Relaxed structures: SrVF6

In SrVF6, the spins of the V atoms were started parallel, alternating in sign from one plane of V to the next, or absent. Indices refer to the conventional cell of the ordered crystal (R-3m). The atoms, the lattice and the sizes of the moments relaxed in each state.

SrVF6 (R-3m), spins ferromagnetic, relaxed in PBEsol (GPAW):
{"group": "R-3m", "cell": {"a": 7.146, "c": 6.857}, "sites": [["F", "18h", 0.0937, 0.5468, 0.3275], ["Sr", "3a", 0, 0, 0], ["V", "3b", 0, 0, 0.5]]}

SrVF6 (R-3m), spins alternating (0001) planes, relaxed in PBEsol (GPAW):
{"group": "R-3m", "cell": {"a": 7.151, "c": 6.848}, "sites": [["F", "18h", 0.0932, 0.5466, 0.3269], ["Sr", "3a", 0, 0, 0], ["V", "3b", 0, 0, 0.5]]}

SrVF6 (started in R-3m), spins alternating (10-10) planes, relaxed in PBEsol (GPAW):
{"group": "C2/m", "cell": {"a": 6.212, "b": 7.175, "c": 4.663, "beta": 103.23}, "sites": [["F", "4i", 0.218, 0, 0.575], ["F", "8j", 0.0993, 0.3199, 0.7804], ["Sr", "2a", 0, 0, 0], ["V", "2d", 0, 0.5, 0.5]]}

SrVF6 (started in R-3m), spins alternating (10-11) planes, relaxed in PBEsol (GPAW):
{"group": "C2/m", "cell": {"a": 6.083, "b": 7.106, "c": 4.802, "beta": 102.81}, "sites": [["F", "4i", 0.2214, 0, 0.5829], ["F", "8j", 0.1037, 0.3202, 0.7801], ["Sr", "2a", 0, 0, 0], ["V", "2d", 0, 0.5, 0.5]]}

SrVF6 (R-3m), no spin, relaxed in PBEsol (GPAW):
{"group": "R-3m", "cell": {"a": 7.132, "c": 6.872}, "sites": [["F", "18h", 0.0947, 0.5473, 0.3285], ["Sr", "3a", 0, 0, 0], ["V", "3b", 0, 0, 0.5]]}
